Orthorhombic Pt3Hg5 from first principles

Pt3Hg5 was built from Pt3Ag5 (R-3m) by relaxing it anew from a structure of space group Cmmm, then replacing Ag by Hg.

The geometry is from r2SCAN (VASP, 500 eV cutoff) under symmetry constraints. Single-point runs followed with the hybrid HSE06 (VASP). Values from PBEsol (VASP) and r2SCAN-L (VASP) follow a separate relaxation.

Computing times, on virtual CPUs of a shared AMD EPYC server
Method | k-points | One run
r2SCAN (VASP) | 6×6×9 | not given
r2SCAN (GPAW) | 6×6×9 | 2.2 min on 8 CPUs
PBEsol (VASP) | 6×6×9 | not given
r2SCAN+rVV10 (VASP) | 6×6×9 | not given
r2SCAN-L (VASP) | 6×6×9 | not given
HSE06 (VASP) | 6×6×8 | not given
One run is the wall time to compute the 8-atom cell from scratch, at fixed geometry with those k-points, plus any analysis of its bands, orbitals and charges, which differs between methods. HSE06 (VASP) takes its exact exchange from every second k-point along each axis.

A machine-learned potential finds that this structure, once disturbed, distorts and gains at least 81 meV per atom. HSE06 tends to make a metal's bands too wide and its moments too large, so a GGA is often nearer to measurement. r2SCAN-L is an orbital-free form of r2SCAN, which takes the density's Laplacian in place of the kinetic energy density. The density of states is a broadened average over interpolated bands, and can be 20% or more from the value at the Fermi level itself.

data_Pt3Hg5
_symmetry_space_group_name_H-M 'Cmmm'
_symmetry_Int_Tables_number 65
_cell_length_a 7.754
_cell_length_b 8.769
_cell_length_c 4.435
_cell_angle_alpha 90
_cell_angle_beta 90
_cell_angle_gamma 90
loop_
_atom_site_label
_atom_site_fract_x
_atom_site_fract_y
_atom_site_fract_z
Hg1 0 0.5 0
Hg2 0.25 0.25 0
Hg3 0 0.2113 0.5
Pt1 0 0 0
Pt2 0.2838 0 0.5

In r2SCAN it is unstable against its elements.

Property | r2SCAN | HSE06 | PBEsol | r2SCAN-L
Formation energy (eV/atom) | 0.109 | n/a | 0.063 | 0.144
Volume per atom (Å³) | 18.85 | n/a | 18.20 | 19.42
Density of states at E_F (states/eV per atom) | 0.27 | 0.20 | 0.28 | 0.30

It has no band gap in r2SCAN. It has none in HSE06 either. In GPAW, r2SCAN gives a formation energy of 0.051 eV/atom. The machine-learned potential PET-MAD-S 1.6 has no result, as it relaxes the crystal to another structure.